Relaxed structures: Ni4Cu3

In Ni4Cu3, a fraction x of the Cu atoms was replaced by Ag. Every composition used one cell of 14 atoms with 6 of these sites, and the atoms and the lattice relaxed.

Ni4Cu2Ag (Amm2), spin-polarized, relaxed in PBEsol:
{"group": "Amm2", "cell": {"a": 3.579, "b": 3.579, "c": 25.211}, "sites": [["Ag", "2a", 0, 0, 0.7147], ["Ag", "2a", 0, 0, 0.9991], ["Cu", "2a", 0, 0, 0.2909], ["Cu", "2b", 0.5, 0, 0.213], ["Cu", "2b", 0.5, 0, 0.499], ["Cu", "2b", 0.5, 0, 0.7909], ["Ni", "2a", 0, 0, 0.1386], ["Ni", "2a", 0, 0, 0.4235], ["Ni", "2a", 0, 0, 0.5746], ["Ni", "2a", 0, 0, 0.8593], ["Ni", "2b", 0.5, 0, 0.0747], ["Ni", "2b", 0.5, 0, 0.3595], ["Ni", "2b", 0.5, 0, 0.6386], ["Ni", "2b", 0.5, 0, 0.9235]]}

Ni4CuAg2 (Cmcm), spin-polarized, relaxed in PBEsol:
{"group": "Cmcm", "cell": {"a": 3.671, "b": 25.425, "c": 3.703}, "sites": [["Ag", "4c", 0, 0.039, 0.25], ["Ag", "4c", 0, 0.25, 0.75], ["Cu", "4c", 0, 0.4582, 0.25], ["Ni", "4c", 0, 0.1121, 0.75], ["Ni", "4c", 0, 0.1724, 0.25], ["Ni", "4c", 0, 0.3277, 0.25], ["Ni", "4c", 0, 0.3877, 0.75]]}

Ni8CuAg5 (Amm2), spin-polarized, relaxed in PBEsol:
{"group": "Amm2", "cell": {"a": 3.753, "b": 3.753, "c": 25.295}, "sites": [["Ag", "2a", 0, 0, 0.7101], ["Ag", "2a", 0, 0, 0.9991], ["Ag", "2b", 0.5, 0, 0.2101], ["Ag", "2b", 0.5, 0, 0.4991], ["Ag", "2b", 0.5, 0, 0.7926], ["Cu", "2a", 0, 0, 0.2959], ["Ni", "2a", 0, 0, 0.1336], ["Ni", "2a", 0, 0, 0.4227], ["Ni", "2a", 0, 0, 0.5755], ["Ni", "2a", 0, 0, 0.8645], ["Ni", "2b", 0.5, 0, 0.0756], ["Ni", "2b", 0.5, 0, 0.3645], ["Ni", "2b", 0.5, 0, 0.6338], ["Ni", "2b", 0.5, 0, 0.9228]]}

Ni4Ag3 (I4/mmm), spin-polarized, relaxed in r2SCAN:
{"group": "I4/mmm", "cell": {"a": 2.722, "c": 25.384}, "sites": [["Ag", "2a", 0, 0, 0], ["Ag", "4e", 0, 0, 0.2941], ["Ni", "4e", 0, 0, 0.1303], ["Ni", "4e", 0, 0, 0.4243]]}
